Relaxed structures: ScNi2Si2

In ScNi2Si2, every Sc atom was replaced by Y or La. Each began in the structure of ScNi2Si2, and the atoms and the lattice relaxed within its symmetry.

LaNi2Si2 (I4/mmm), relaxed in LDA (Quantum ESPRESSO):
{"group": "I4/mmm", "cell": {"a": 4.038, "c": 9.518}, "sites": [["La", "2a", 0, 0, 0], ["Ni", "4d", 0, 0.5, 0.25], ["Si", "4e", 0, 0, 0.3658]]}

LaNi2Si2 (I4/mmm), held on the lattice of ScNi2Si2, relaxed in PBEsol (VASP):
{"group": "I4/mmm", "cell": {"a": 3.773, "c": 9.527}, "sites": [["La", "2a", 0, 0, 0], ["Ni", "4d", 0, 0.5, 0.25], ["Si", "4e", 0, 0, 0.3736]]}

LaNi2Si2 (I4/mmm), held on the lattice of ScNi2Si2, relaxed in LDA (Quantum ESPRESSO):
{"group": "I4/mmm", "cell": {"a": 3.732, "c": 9.451}, "sites": [["La", "2a", 0, 0, 0], ["Ni", "4d", 0, 0.5, 0.25], ["Si", "4e", 0, 0, 0.3733]]}
